Relaxed structures: W3Ag

In W3Ag, every Ag atom was replaced by Nb or Mo. Each began in the structure of W3Ag, and the atoms and the lattice relaxed within its symmetry.

W3Ag (Pm-3m), relaxed in PBE (Quantum ESPRESSO):
{"group": "Pm-3m", "cell": {"a": 4.011}, "sites": [["Ag", "1a", 0, 0, 0], ["W", "3c", 0, 0.5, 0.5]]}

W3Nb (Pm-3m), unstable to distortion according to a learned potential, relaxed in PBE (Quantum ESPRESSO):
{"group": "Pm-3m", "cell": {"a": 4.078}, "sites": [["Nb", "1a", 0, 0, 0], ["W", "3c", 0, 0.5, 0.5]]}

W3Mo (Pm-3m), unstable to distortion according to a learned potential, relaxed in PBE (Quantum ESPRESSO):
{"group": "Pm-3m", "cell": {"a": 4.026}, "sites": [["Mo", "1a", 0, 0, 0], ["W", "3c", 0, 0.5, 0.5]]}

W3Mo (Pm-3m), unstable to distortion according to a learned potential, relaxed in PBEsol (VASP):
{"group": "Pm-3m", "cell": {"a": 3.992}, "sites": [["Mo", "1a", 0, 0, 0], ["W", "3c", 0, 0.5, 0.5]]}

W3Mo (Pm-3m), unstable to distortion according to a learned potential, relaxed in LDA (SIESTA):
{"group": "Pm-3m", "cell": {"a": 3.965}, "sites": [["Mo", "1a", 0, 0, 0], ["W", "3c", 0, 0.5, 0.5]]}
